Computed properties of Ca3Cu7Zn2 (R-3m)

The starting structure is a calculated one from the Alexandria database (agm005616092).

Method
We optimised the atoms and lattice with plane-wave r2SCAN, keeping the symmetry. For comparison we relaxed it with the hybrid HSE06, PBEsol and the machine-learned potential MACE-MPA-0.

Computing times, on virtual CPUs of a shared AMD EPYC server
Method | k-points | One run
r2SCAN | 8×8×8 | 1.9 min on 1 CPU
PBEsol | 8×8×8 | 90 s on 1 CPU
r2SCAN (second run) | 8×8×8 | 34 s on 2 CPUs
HSE06 | 8×8×8 | 56 s on 16 CPUs
MACE-MPA-0 | n/a | under 1 s on 1 CPU
One run is the wall time to compute the 12-atom cell from scratch, at fixed geometry with those k-points, plus any analysis of its bands, orbitals and charges, which differs between methods.

HSE06 tends to make a metal's bands too wide and its moments too large, so a GGA is often nearer to measurement. The density of states is a broadened average over interpolated bands, and can be 20% or more from the value at the Fermi level itself.

Structure
data_Ca3Cu7Zn2
_symmetry_space_group_name_H-M 'R-3m'
_symmetry_Int_Tables_number 166
_cell_length_a 5.195
_cell_length_b 5.195
_cell_length_c 25.05
_cell_angle_alpha 90
_cell_angle_beta 90
_cell_angle_gamma 120
loop_
_atom_site_label
_atom_site_fract_x
_atom_site_fract_y
_atom_site_fract_z
Ca1 0 0 0
Ca2 0 0 0.1416
Cu1 0 0 0.5
Cu2 0.0043 0.5021 0.0818
Zn1 0 0 0.3316

Properties
Property | r2SCAN | HSE06 | PBEsol | MACE-MPA-0
Formation energy (eV/atom) | −0.145 | −0.129 | −0.146 | −0.160
Volume per atom (Å³) | 16.26 | 17.20 | 15.90 | 16.99
Bulk modulus (GPa) | 80 | n/a | 83 | 64
Density of states within 0.4 eV of E_F (states/eV per atom) | 0.45 | 0.38 | 0.46 | n/a
Shear modulus (GPa) | 25 | n/a | 30 | 26
Debye temperature from elasticity (K) | 273 | n/a | 294 | 276

It has no band gap in r2SCAN. It has none in HSE06 either.

Stability
At 0 K, PBEsol finds no imaginary vibration at the zone centre.